Relaxed structures: MgAg2Sn

One point defect at a time was put into MgAg2Sn: Sn-on-Ag antisite; C interstitial. The perfect cell has 32 atoms. Its lattice was held, and the atoms relaxed.

A neutral Sn-on-Ag antisite in MgAg2Sn (P4/mmm), 32-atom cell, relaxed in r2SCAN:
{"group": "Immm", "cell": {"a": 8.595, "b": 8.595, "c": 16.825}, "sites": [["Ag", "2a", 0, 0, 0], ["Ag", "2c", 0, 0, 0.5], ["Ag", "2d", 0, 0.5, 0], ["Ag", "4i", 0, 0, 0.2481], ["Ag", "4j", 0, 0.5, 0.2521], ["Ag", "8k", 0.25, 0.25, 0.25], ["Ag", "8n", 0.2465, 0.2582, 0], ["Mg", "8m", 0.246, 0, 0.1277], ["Mg", "8m", 0.246, 0.5, 0.1264], ["Sn", "2b", 0, 0.5, 0.5], ["Sn", "8l", 0, 0.2424, 0.3706], ["Sn", "8l", 0, 0.2502, 0.1247]]}

A neutral Sn-on-Ag antisite in MgAg2Sn (P4/mmm), 32-atom cell, relaxed in PBEsol:
{"group": "Immm", "cell": {"a": 8.563, "b": 8.563, "c": 16.506}, "sites": [["Ag", "2b", 0, 0.5, 0.5], ["Ag", "2c", 0, 0, 0.5], ["Ag", "2d", 0, 0.5, 0], ["Ag", "4i", 0, 0, 0.2477], ["Ag", "4j", 0, 0.5, 0.2518], ["Ag", "8k", 0.25, 0.25, 0.25], ["Ag", "8n", 0.2472, 0.243, 0.5], ["Mg", "8m", 0.2452, 0.5, 0.3719], ["Mg", "8m", 0.246, 0, 0.3738], ["Sn", "2a", 0, 0, 0], ["Sn", "8l", 0, 0.2493, 0.3753], ["Sn", "8l", 0, 0.2579, 0.1294]]}

A neutral C interstitial in MgAg2Sn (P4/mmm), 32-atom cell, relaxed in r2SCAN:
{"group": "I4/mmm", "cell": {"a": 8.595, "c": 16.825}, "sites": [["Ag", "8i", 0, 0.2452, 0], ["Ag", "8j", 0, 0.2674, 0.5], ["Ag", "16n", 0, 0.2503, 0.253], ["C", "2b", 0, 0, 0.5], ["Mg", "4e", 0, 0, 0.129], ["Mg", "4e", 0, 0, 0.3732], ["Mg", "8g", 0, 0.5, 0.1251], ["Sn", "16m", 0.2451, 0.2451, 0.1286]]}

A neutral C interstitial in MgAg2Sn (P4/mmm), 32-atom cell, relaxed in PBEsol:
{"group": "I4/mmm", "cell": {"a": 8.563, "c": 16.506}, "sites": [["Ag", "8i", 0, 0.2463, 0], ["Ag", "8j", 0, 0.2641, 0.5], ["Ag", "16n", 0, 0.2511, 0.2526], ["C", "2b", 0, 0, 0.5], ["Mg", "4e", 0, 0, 0.1287], ["Mg", "4e", 0, 0, 0.3704], ["Mg", "8g", 0, 0.5, 0.1246], ["Sn", "16m", 0.2456, 0.2456, 0.1278]]}
